Relaxed structures: Y3Mn3S8

In Y3Mn3S8, one Mn atom in 6 (4-fold site) was replaced by Fe or Ni. All runs used one cell of 28 atoms, in which the atoms and the lattice relaxed.

Y3Mn3S8 (R-3m), spin-polarized, not the ground state, relaxed in r2SCAN:
{"group": "R-3m", "cell": {"a": 7.751, "c": 18.61}, "sites": [["Mn", "3a", 0, 0, 0], ["Mn", "6c", 0, 0, 0.3764], ["S", "6c", 0, 0, 0.2474], ["S", "18h", 0.0186, 0.5093, 0.745], ["Y", "9d", 0, 0.5, 0.5]]}

Fe substituting for Mn (4-fold site) in Y3Mn3S8 (R-3m), 1 in 6, spin-polarized, not the ground state, relaxed in PBEsol:
28
Lattice="3.8063 6.5927 0 7.6126 0 0 -3.8063 2.1976 -12.1571" pbc="T T T"
Mn 3.806 6.593 -11.354
S 3.806 4.276 -10.752
S 1.8 7.751 -10.752
S 5.813 7.751 -10.752
S 0 4.395 -10.622
Y 1.903 3.296 -9.109
Y 5.709 3.296 -9.109
Y 7.613 6.593 -9.109
S 3.806 2.198 -7.556
S 0 2.311 -7.48
S 1.805 5.437 -7.48
S 5.807 5.437 -7.48
Mn 3.806 6.593 -6.899
Mn 0 4.395 -6.092
Fe 3.806 2.198 -5.282
S 1.862 3.32 -4.669
S 5.751 3.32 -4.669
S 7.613 6.545 -4.669
S 3.806 6.593 -4.559
Y 0 2.195 -3.054
Y 1.905 5.495 -3.054
Y 5.707 5.495 -3.054
S 7.613 4.395 -1.548
S 1.793 1.035 -1.4
S 5.819 1.035 -1.4
S 3.806 4.522 -1.4
Mn 3.806 2.198 -0.815
Mn 0 0 -0.002

Fe substituting for Mn (4-fold site) in Y3Mn3S8 (R-3m), 1 in 6, spin-polarized, not the ground state, relaxed in r2SCAN:
28
Lattice="3.8821 6.724 0 7.7642 0 0 -3.8821 2.2413 -12.3537" pbc="T T T"
Mn 3.882 2.241 -12.341
Mn 3.882 6.724 -11.536
S 3.882 4.352 -10.889
S 1.828 7.91 -10.889
S 5.937 7.91 -10.889
S 0 4.483 -10.767
Y -1.931 3.368 -9.261
Y 1.931 3.368 -9.261
Y 0 6.713 -9.261
S 0 2.338 -7.677
S 1.857 5.555 -7.677
S 5.907 5.555 -7.677
S 3.882 2.241 -7.65
Mn 3.882 6.724 -7.011
Mn 0 4.483 -6.29
Fe 3.882 2.241 -5.35
S 1.958 3.352 -4.677
S 5.806 3.352 -4.677
S 7.764 6.744 -4.677
S 3.882 6.724 -4.598
Y 0 2.224 -3.088
Y 1.957 5.612 -3.088
Y 5.808 5.612 -3.088
S 7.764 4.483 -1.621
S 1.823 1.053 -1.452
S 5.941 1.053 -1.452
S 3.882 4.619 -1.452
Mn 3.882 2.241 -0.831

Ni substituting for Mn (4-fold site) in Y3Mn3S8 (R-3m), 1 in 6, spin-polarized, not the ground state, relaxed in PBEsol:
28
Lattice="3.7792 6.5458 0 7.5585 0 0 -3.7792 2.1819 -12.0965" pbc="T T T"
Mn 3.779 6.546 -11.306
S 3.779 4.24 -10.708
S 1.783 7.699 -10.708
S 5.776 7.699 -10.708
S 0 4.364 -10.552
Y 1.898 3.268 -9.026
Y 5.66 3.268 -9.026
Y 7.558 6.556 -9.026
S 3.779 2.182 -7.49
S 0 2.316 -7.386
S 1.773 5.388 -7.386
S 5.785 5.388 -7.386
Mn 3.779 6.546 -6.861
Mn 7.558 4.364 -5.944
Ni 3.779 2.182 -5.257
S 1.833 3.305 -4.725
S 5.725 3.305 -4.725
S 7.558 6.481 -4.725
S 3.779 6.546 -4.55
Y 0 2.2 -3.085
Y 1.874 5.446 -3.085
Y 5.684 5.446 -3.085
S 7.558 4.364 -1.537
S 1.779 1.027 -1.403
S 5.779 1.027 -1.403
S 3.779 4.491 -1.403
Mn 3.779 2.182 -0.79
Mn 3.779 6.546 -0.015

Ni substituting for Mn (4-fold site) in Y3Mn3S8 (R-3m), 1 in 6, spin-polarized, not the ground state, relaxed in r2SCAN:
28
Lattice="3.857 6.6805 0 7.7139 0 0 -3.857 2.2268 -12.3303" pbc="T T T"
Mn 3.857 6.68 -11.536
S 3.857 4.324 -10.879
S 1.816 7.859 -10.879
S 5.898 7.859 -10.879
S 0 4.454 -10.723
Y 1.936 3.336 -9.216
Y 5.778 3.336 -9.216
Y 7.714 6.69 -9.216
S 3.857 2.227 -7.656
S 0 2.346 -7.599
S 1.825 5.507 -7.599
S 5.889 5.507 -7.599
Mn 3.857 6.68 -6.975
Mn 7.714 4.454 -6.155
Ni 3.857 2.227 -5.35
S 1.881 3.368 -4.753
S 5.833 3.368 -4.753
S 7.714 6.625 -4.753
S 3.857 6.68 -4.596
Y 0 2.232 -3.12
Y 1.924 5.564 -3.12
Y 5.79 5.564 -3.12
S 7.714 4.454 -1.607
S 1.813 1.047 -1.455
S 5.901 1.047 -1.455
S 3.857 4.587 -1.455
Mn 3.857 2.227 -0.792
Mn 3.857 6.68 -0.008
